Crystal record: CoAg2 (Fm-3m)

CoAg2 was built from CoCu2 (Fm-3m; itself made from NiSi2 by substitution) by replacing Cu by Ag.

We optimised the atoms and lattice with plane-wave PBEsol in GPAW, keeping the symmetry. We then ran r2SCAN (VASP) on the result. For comparison we relaxed it with the machine-learned potential SevenNet-0.

Computing times, on virtual CPUs of a shared Intel Xeon server
Method | k-points | One run
PBEsol (GPAW) | 13×13×13 | 2.9 min on 2 CPUs
r2SCAN (VASP) | 13×13×13 | not given
SevenNet-0 | n/a | under 1 s on 1 CPU
One run is the wall time to compute the 3-atom cell from scratch, at fixed geometry with those k-points, plus any analysis of its bands, orbitals and charges, which differs between methods.

The Fermi velocity is from interpolated bands, which at times puts it 10 to 20% too low. The density of states is a broadened average over interpolated bands, and can be 20% or more from the value at the Fermi level itself. The spins were started parallel, and another order may lie lower. A review of the runs doubts the density of states from PBEsol (GPAW), as the average over energy may be far from the value at the Fermi level itself, and can even change the other way.

The crystal is cubic (Fm-3m). Its primitive cell in JSON:
{"lattice_angstrom": [[0.0, 2.9531, 2.9531], [2.9531, 0.0, 2.9531], [2.9531, 2.9531, 0.0]], "species": ["Co", "Ag", "Ag"], "fractional": [[0.0, 0.0, 0.0], [0.25, 0.25, 0.25], [0.75, 0.75, 0.75]]}

Property | Method and value
Formation energy (eV/atom) | PBEsol gives 0.782, SevenNet-0 gives 0.699
Spin moment per atom (μB) | PBEsol gives 0.60, r2SCAN gives 0.69
Volume per atom (Å³) | PBEsol gives 17.17, SevenNet-0 gives 18.44
Density of states at E_F (states/eV per atom) | PBEsol gives 1.76, r2SCAN gives 0.31
Mean Fermi velocity (10⁵ m/s) | PBEsol gives 1.6, r2SCAN gives 9.5

It has no band gap in PBEsol, and the states at the Fermi level are mainly Co d.

At 0 K, SevenNet-0 finds almost no stiffness against one strain. In PBEsol it is unstable against its elements.